Relaxed structures: W2O5

Biaxial strain was applied to W2O5 in the (001) plane. Positive strain is tensile. The atoms and the rest of the lattice relaxed, so that the only stress is the imposed one.

W2O5 (Cmmm), relaxed in optB88-vdW (CP2K):
{"group": "Cmmm", "cell": {"a": 3.934, "b": 12.135, "c": 3.789}, "sites": [["O", "2c", 0, 0.5, 0.5], ["O", "4i", 0, 0.3413, 0], ["O", "4j", 0, 0.1654, 0.5], ["W", "4j", 0, 0.3463, 0.5]]}

W2O5 (Cmmm), -0.5% biaxial strain in the (001) plane, relaxed in rev-vdW-DF2 (VASP):
{"group": "Cmmm", "cell": {"a": 3.932, "b": 12.083, "c": 3.809}, "sites": [["O", "2c", 0, 0.5, 0.5], ["O", "4i", 0, 0.3399, 0], ["O", "4j", 0, 0.1643, 0.5], ["W", "4j", 0, 0.3451, 0.5]]}

W2O5 (Cmmm), -0.5% biaxial strain in the (001) plane, relaxed in optB88-vdW (CP2K):
{"group": "Cmmm", "cell": {"a": 3.915, "b": 12.07, "c": 3.79}, "sites": [["O", "2c", 0, 0.5, 0.5], ["O", "4i", 0, 0.3408, 0], ["O", "4j", 0, 0.1646, 0.5], ["W", "4j", 0, 0.3459, 0.5]]}

W2O5 (Cmmm), +0.5% biaxial strain in the (001) plane, relaxed in rev-vdW-DF2 (VASP):
{"group": "Cmmm", "cell": {"a": 3.971, "b": 12.204, "c": 3.807}, "sites": [["O", "2c", 0, 0.5, 0.5], ["O", "4i", 0, 0.3408, 0], ["O", "4j", 0, 0.1664, 0.5], ["W", "4j", 0, 0.3459, 0.5]]}

W2O5 (Cmmm), +0.5% biaxial strain in the (001) plane, relaxed in optB88-vdW (CP2K):
{"group": "Cmmm", "cell": {"a": 3.955, "b": 12.192, "c": 3.788}, "sites": [["O", "2c", 0, 0.5, 0.5], ["O", "4i", 0, 0.3417, 0], ["O", "4j", 0, 0.1663, 0.5], ["W", "4j", 0, 0.3466, 0.5]]}

W2O5 (Cmmm), +1% biaxial strain in the (001) plane, relaxed in rev-vdW-DF2 (VASP):
{"group": "Cmmm", "cell": {"a": 3.991, "b": 12.265, "c": 3.806}, "sites": [["O", "2c", 0, 0.5, 0.5], ["O", "4i", 0, 0.3411, 0], ["O", "4j", 0, 0.1674, 0.5], ["W", "4j", 0, 0.3462, 0.5]]}

W2O5 (Cmmm), +1% biaxial strain in the (001) plane, relaxed in optB88-vdW (CP2K):
{"group": "Cmmm", "cell": {"a": 3.974, "b": 12.252, "c": 3.787}, "sites": [["O", "2c", 0, 0.5, 0.5], ["O", "4i", 0, 0.3422, 0], ["O", "4j", 0, 0.1679, 0.5], ["W", "4j", 0, 0.3469, 0.5]]}

W2O5 (Cmmm), +1% biaxial strain in the (001) plane, other dimensions held, relaxed in rev-vdW-DF2 (VASP):
{"group": "Cmmm", "cell": {"a": 3.991, "b": 12.265, "c": 3.808}, "sites": [["O", "2c", 0, 0.5, 0.5], ["O", "4i", 0, 0.3412, 0], ["O", "4j", 0, 0.1674, 0.5], ["W", "4j", 0, 0.3462, 0.5]]}

W2O5 (Cmmm), +1% biaxial strain in the (001) plane, other dimensions held, relaxed in optB88-vdW (CP2K):
{"group": "Cmmm", "cell": {"a": 3.974, "b": 12.252, "c": 3.789}, "sites": [["O", "2c", 0, 0.5, 0.5], ["O", "4i", 0, 0.3423, 0], ["O", "4j", 0, 0.1679, 0.5], ["W", "4j", 0, 0.3469, 0.5]]}
